Relaxed structures: Ba3Sn2O7

In Ba3Sn2O7, one O atom in 14 (site 4 of 4) was replaced by S or Cl. All runs used one cell of 24 atoms, in which the atoms and the lattice relaxed.

Ba3Sn2O7 (Cmmm), relaxed in r2SCAN (our DFT code):
{"group": "Cmmm", "cell": {"a": 4.162, "b": 22.296, "c": 4.072}, "sites": [["Ba", "2a", 0, 0, 0], ["Ba", "4i", 0, 0.1798, 0], ["O", "2c", 0, 0.5, 0.5], ["O", "4i", 0, 0.4072, 0], ["O", "4j", 0, 0.0925, 0.5], ["O", "4j", 0, 0.3145, 0.5], ["Sn", "4j", 0, 0.4063, 0.5]]}

Ba3Sn2O7 (Cmmm), relaxed in PBEsol (our DFT code):
{"group": "Cmmm", "cell": {"a": 4.152, "b": 22.115, "c": 4.065}, "sites": [["Ba", "2a", 0, 0, 0], ["Ba", "4i", 0, 0.1796, 0], ["O", "2c", 0, 0.5, 0.5], ["O", "4i", 0, 0.4067, 0], ["O", "4j", 0, 0.0927, 0.5], ["O", "4j", 0, 0.3132, 0.5], ["Sn", "4j", 0, 0.4057, 0.5]]}

Ba3Sn2O7 (Cmmm), relaxed in r2SCAN+D3(BJ) (our DFT code):
{"group": "Cmmm", "cell": {"a": 4.157, "b": 21.971, "c": 4.055}, "sites": [["Ba", "2a", 0, 0, 0], ["Ba", "4i", 0, 0.1819, 0], ["O", "2c", 0, 0.5, 0.5], ["O", "4i", 0, 0.4061, 0], ["O", "4j", 0, 0.0934, 0.5], ["O", "4j", 0, 0.3121, 0.5], ["Sn", "4j", 0, 0.4052, 0.5]]}

Ba3Sn2O7 (started in Cmmm), relaxed in OFR2 (VASP):
{"group": "P2/m", "cell": {"a": 4.162, "b": 4.064, "c": 11.184, "beta": 100.72}, "sites": [["Ba", "1a", 0, 0, 0], ["Ba", "2m", 0.1807, 0, 0.3618], ["O", "1e", 0.5, 0.5, 0], ["O", "2m", 0.4063, 0, 0.8122], ["O", "2n", 0.0931, 0.5, 0.1865], ["O", "2n", 0.3119, 0.5, 0.6234], ["Sn", "2n", 0.4053, 0.5, 0.8102]]}

Ba3Sn2O7 (started in Cmmm), relaxed in HSE06 (our DFT code):
{"group": "P2/m", "cell": {"a": 4.129, "b": 4.077, "c": 11.754, "beta": 100.11}, "sites": [["Ba", "1a", 0, 0, 0], ["Ba", "2m", 0.1728, 0, 0.3458], ["O", "1e", 0.5, 0.5, 0], ["O", "2m", 0.4109, 0, 0.8216], ["O", "2n", 0.089, 0.5, 0.1781], ["O", "2n", 0.322, 0.5, 0.6437], ["Sn", "2n", 0.4099, 0.5, 0.8198]]}

Ba3Sn2O7 (started in Cmmm), relaxed in r2SCAN0 (VASP):
{"group": "P2/m", "cell": {"a": 4.13, "b": 4.041, "c": 11.278, "beta": 100.54}, "sites": [["Ba", "1a", 0, 0, 0], ["Ba", "2m", 0.1803, 0, 0.3606], ["O", "1e", 0.5, 0.5, 0], ["O", "2m", 0.4075, 0, 0.8145], ["O", "2n", 0.0923, 0.5, 0.1849], ["O", "2n", 0.3147, 0.5, 0.629], ["Sn", "2n", 0.4064, 0.5, 0.8126]]}

S substituting for O (site 4 of 4) in Ba3Sn2O7 (Cmmm), 1 in 14, relaxed in r2SCAN (our DFT code) (doubtful):
24
Lattice="4.16 -0.0007 4.1159 -4.16 0.0007 4.1159 2.0821 -11.9755 0" pbc="T T T"
O 2.085 -9.999 2.058
Sn 0.016 -9.834 2.058
O 0.108 -7.828 2.058
O 2.052 -4.067 2.058
Sn 2.084 -2.063 2.058
O -0.03 -2.03 2.058
Ba -2.078 -11.897 4.112
Ba 2.082 -11.897 4.12
O 0.003 -9.909 4.119
O 4.163 -9.91 4.113
Ba -2.077 -7.857 4.1
Ba 2.083 -7.857 4.132
Ba 0.008 -3.995 4.112
Ba 4.168 -3.996 4.12
O -2.076 -2.073 4.087
O 2.084 -2.073 4.145
O 4.105 -11.921 6.174
Sn -0.011 -9.845 6.174
O 2.079 -9.831 6.174
O -0.107 -7.832 6.174
S 2.086 -4.885 6.174
O 0.032 -2.096 6.174
Sn 2.078 -1.973 6.174
O -2.03 -0.012 6.174

S substituting for O (site 4 of 4) in Ba3Sn2O7 (Cmmm), 1 in 14, relaxed in PBEsol (our DFT code):
24
Lattice="4.1564 -0.0028 4.1139 -4.1564 0.0028 4.1139 2.0863 -11.7444 0" pbc="T T T"
O 2.088 -9.853 2.057
Sn 0.021 -9.617 2.057
O 0.193 -7.612 2.057
O 1.995 -4.063 2.057
Sn 2.087 -2.057 2.057
O -0.023 -1.968 2.057
Ba -2.071 -11.672 4.105
Ba 2.086 -11.675 4.122
O 0.011 -9.687 4.117
O 4.167 -9.69 4.111
Ba -2.067 -7.683 4.134
Ba 2.089 -7.685 4.094
Ba 0.025 -3.944 4.097
Ba 4.181 -3.947 4.13
O -2.068 -2.06 4.09
O 2.089 -2.063 4.138
O 4.036 -11.699 6.171
Sn -0.005 -9.625 6.171
O 2.083 -9.55 6.171
O -0.182 -7.614 6.171
S 2.091 -4.785 6.171
O 0.027 -2.133 6.171
Sn 2.076 -1.989 6.171
O -1.964 -0.004 6.171

S substituting for O (site 4 of 4) in Ba3Sn2O7 (Cmmm), 1 in 14, relaxed in r2SCAN+D3(BJ) (our DFT code):
24
Lattice="4.1597 -0.0007 4.1046 -4.1597 0.0007 4.1046 2.0821 -11.6696 0" pbc="T T T"
O 2.084 -9.708 2.052
Sn 0.014 -9.541 2.052
O 0.123 -7.535 2.052
O 2.053 -4.068 2.052
Sn 2.084 -2.059 2.052
O -0.025 -2.018 2.052
Ba -2.078 -11.6 4.1
Ba 2.082 -11.6 4.109
O 0.003 -9.613 4.107
O 4.163 -9.614 4.102
Ba -2.076 -7.586 4.109
Ba 2.083 -7.587 4.1
Ba 0.008 -3.974 4.101
Ba 4.167 -3.974 4.108
O -2.077 -2.062 4.08
O 2.083 -2.063 4.129
O 4.103 -11.623 6.157
Sn -0.009 -9.553 6.157
O 2.079 -9.534 6.157
O -0.12 -7.54 6.157
S 2.086 -4.78 6.157
O 0.026 -2.083 6.157
Sn 2.078 -1.98 6.157
O -2.028 -0.009 6.157

S substituting for O (site 4 of 4) in Ba3Sn2O7 (Cmmm), 1 in 14, relaxed in OFR2 (VASP):
24
Lattice="4.1655 -0.0021 4.1132 -4.1655 0.0021 4.1132 2.089 -11.6177 0" pbc="T T T"
O 2.091 -9.719 2.057
Sn 0.018 -9.489 2.057
O 0.188 -7.476 2.057
O 2.015 -4.077 2.057
Sn 2.09 -2.06 2.057
O -0.022 -1.978 2.057
Ba 2.088 -11.551 4.121
Ba -2.077 -11.548 4.105
O 0.008 -9.562 4.116
O 4.173 -9.564 4.111
Ba -2.075 -7.557 4.141
Ba 2.091 -7.56 4.085
Ba 0.021 -3.951 4.101
Ba 4.186 -3.953 4.125
O -2.074 -2.063 4.091
O 2.092 -2.065 4.136
O 4.053 -11.573 6.17
Sn -0.006 -9.495 6.17
O 2.085 -9.432 6.17
O -0.179 -7.477 6.17
S 2.097 -4.762 6.17
O 0.025 -2.122 6.17
Sn 2.081 -1.991 6.17
O -1.977 -0.004 6.17

S substituting for O (site 4 of 4) in Ba3Sn2O7 (Cmmm), 1 in 14, relaxed in HSE06 (our DFT code):
24
Lattice="4.1409 -0.0016 4.1052 -4.1409 0.0016 4.1052 2.075 -12.1775 0" pbc="T T T"
O 2.078 -10.214 2.053
Sn 0.019 -10.034 2.053
O 0.116 -8.036 2.053
O 2.031 -4.052 2.053
Sn 2.075 -2.061 2.053
O -0.034 -2.021 2.053
Ba -2.066 -12.093 4.101
Ba 2.075 -12.094 4.11
O 0.006 -10.113 4.109
O 4.147 -10.114 4.102
Ba -2.064 -8.055 4.083
Ba 2.077 -8.057 4.127
Ba 0.012 -3.994 4.098
Ba 4.152 -3.996 4.112
O -2.065 -2.071 4.072
O 2.075 -2.072 4.139
O 4.077 -12.118 6.158
Sn -0.009 -10.046 6.158
O 2.071 -10.022 6.158
O -0.11 -8.042 6.158
S 2.077 -4.922 6.158
O 0.036 -2.106 6.158
Sn 2.068 -1.96 6.158
O -2.011 -0.013 6.158

S substituting for O (site 4 of 4) in Ba3Sn2O7 (Cmmm), 1 in 14, relaxed in r2SCAN0 (VASP):
24
Lattice="4.1291 0.0001 4.0848 -4.1291 -0.0001 4.0848 2.0642 -11.9192 0" pbc="T T T"
O 2.067 -9.937 2.042
Sn 0.011 -9.79 2.042
O 0.087 -7.792 2.042
O 2.048 -4.049 2.042
Sn 2.068 -2.053 2.042
O -0.029 -2.029 2.042
Ba -2.065 -11.842 4.081
Ba 2.064 -11.842 4.088
O 0 -9.868 4.087
O 4.129 -9.868 4.082
Ba -2.065 -7.814 4.066
Ba 2.064 -7.814 4.103
Ba 0.005 -3.983 4.082
Ba 4.134 -3.983 4.087
O -2.062 -2.061 4.057
O 2.067 -2.061 4.113
O 4.088 -11.865 6.127
Sn -0.013 -9.804 6.127
O 2.061 -9.805 6.127
O -0.088 -7.798 6.127
S 2.069 -4.843 6.127
O 0.031 -2.074 6.127
Sn 2.064 -1.962 6.127
O -2.029 -0.011 6.127

Cl substituting for O (site 4 of 4) in Ba3Sn2O7 (Cmmm), 1 in 14, relaxed in r2SCAN (our DFT code) (doubtful):
24
Lattice="4.1556 0.0028 4.135 -4.1556 -0.0028 4.135 2.07 -12.714 0" pbc="T T T"
O 2.067 -10.719 2.068
Sn 0.005 -10.495 2.068
O 0.144 -8.488 2.068
O 1.947 -4.125 2.068
Sn 2.09 -2.062 2.068
O 0.006 -2 2.068
Ba -2.084 -12.579 4.136
Ba 2.071 -12.576 4.134
O -0.004 -10.589 4.13
O 4.151 -10.586 4.14
Ba -2.082 -8.548 4.141
Ba 2.073 -8.546 4.129
Ba 0.027 -3.972 4.099
O -2.062 -2.111 4.133
O 2.094 -2.108 4.137
Ba 4.183 -3.969 4.171
O 0.099 -12.645 6.203
O 4.043 -12.6 6.203
Sn -0.013 -10.537 6.203
O 2.078 -10.467 6.203
O -0.153 -8.526 6.203
Cl 2.056 -5.651 6.203
O 0.012 -2.207 6.203
Sn 2.077 -1.893 6.203

Cl substituting for O (site 4 of 4) in Ba3Sn2O7 (Cmmm), 1 in 14, relaxed in PBEsol (our DFT code):
24
Lattice="4.153 0.0043 4.1382 -4.153 -0.0043 4.1382 2.064 -12.4559 0" pbc="T T T"
O 2.06 -10.566 2.069
Sn -0.002 -10.235 2.069
O 0.25 -8.237 2.069
O 1.828 -4.128 2.069
Sn 2.103 -2.073 2.069
O 0.005 -1.926 2.069
Ba -2.09 -12.321 4.141
Ba 2.063 -12.317 4.135
O -0.008 -10.345 4.133
O 4.146 -10.341 4.144
Ba 2.071 -8.331 4.087
Ba 0.055 -3.945 4.068
O -2.039 -2.139 4.125
Ba -2.082 -8.335 4.189
Ba 4.208 -3.941 4.208
O 2.114 -2.135 4.151
O 0.184 -12.393 6.207
O 3.93 -12.326 6.207
Sn -0.014 -10.288 6.207
O 2.072 -10.116 6.207
O -0.271 -8.282 6.207
Cl 2.054 -5.482 6.207
O 0.034 -2.315 6.207
Sn 2.073 -1.871 6.207

Cl substituting for O (site 4 of 4) in Ba3Sn2O7 (Cmmm), 1 in 14, relaxed in r2SCAN+D3(BJ) (our DFT code):
24
Lattice="4.15 0.0033 4.1242 -4.15 -0.0033 4.1242 2.0656 -12.4063 0" pbc="T T T"
O 2.062 -10.427 2.062
Sn 0.003 -10.195 2.062
O 0.155 -8.19 2.062
O 1.957 -4.132 2.062
Sn 2.087 -2.062 2.062
O 0.008 -2.002 2.062
Ba -2.083 -12.278 4.124
Ba 2.067 -12.275 4.124
O -0.006 -10.291 4.119
O 4.144 -10.288 4.13
Ba -2.079 -8.263 4.144
Ba 2.071 -8.26 4.105
Ba 0.022 -3.962 4.091
O -2.06 -2.11 4.123
O 2.09 -2.107 4.126
Ba 4.172 -3.959 4.158
O 0.097 -12.339 6.186
O 4.035 -12.293 6.186
Sn -0.014 -10.24 6.186
O 2.074 -10.166 6.186
O -0.17 -8.228 6.186
Cl 2.052 -5.537 6.186
O 0.011 -2.197 6.186
Sn 2.074 -1.891 6.186

Cl substituting for O (site 4 of 4) in Ba3Sn2O7 (Cmmm), 1 in 14, relaxed in OFR2 (VASP):
24
Lattice="4.1595 0.0062 4.1377 -4.1595 -0.0062 4.1377 2.0613 -12.2627 0" pbc="T T T"
O 2.057 -10.367 2.069
Sn -0.008 -10.045 2.069
O 0.229 -8.039 2.069
O 1.851 -4.141 2.069
Sn 2.105 -2.073 2.069
O 0.009 -1.934 2.069
Ba -2.097 -12.134 4.139
Ba 2.062 -12.128 4.136
O -0.015 -10.155 4.132
O 4.145 -10.149 4.143
Ba 2.068 -8.139 4.087
Ba 0.049 -3.948 4.074
O -2.046 -2.138 4.128
O 2.114 -2.132 4.147
Ba -2.091 -8.145 4.188
Ba 4.209 -3.942 4.202
O 0.171 -12.202 6.207
O 3.944 -12.137 6.207
Sn -0.021 -10.096 6.207
O 2.068 -9.938 6.207
O -0.27 -8.083 6.207
Cl 2.057 -5.442 6.207
O 0.03 -2.299 6.207
Sn 2.078 -1.877 6.207

Cl substituting for O (site 4 of 4) in Ba3Sn2O7 (Cmmm), 1 in 14, relaxed in HSE06 (VASP):
24
Lattice="4.146 0.0053 4.1316 -4.146 -0.0053 4.1316 2.0578 -12.8397 0" pbc="T T T"
O 2.054 -10.898 2.066
Sn -0.003 -10.622 2.066
O 0.193 -8.623 2.066
O 1.873 -4.11 2.066
Sn 2.091 -2.056 2.066
O 0.01 -1.942 2.066
Ba -2.087 -12.701 4.135
Ba 2.059 -12.696 4.129
O -0.011 -10.719 4.125
O 4.135 -10.714 4.138
Ba 2.064 -8.673 4.105
Ba 0.046 -3.965 4.076
O -2.048 -2.113 4.128
O 2.098 -2.108 4.135
Ba -2.082 -8.678 4.159
Ba 4.192 -3.96 4.187
O 0.142 -12.764 6.197
O 3.975 -12.722 6.197
Sn -0.019 -10.667 6.197
O 2.067 -10.538 6.197
O -0.22 -8.663 6.197
Cl 2.044 -5.687 6.197
O 0.018 -2.257 6.197
Sn 2.072 -1.885 6.197
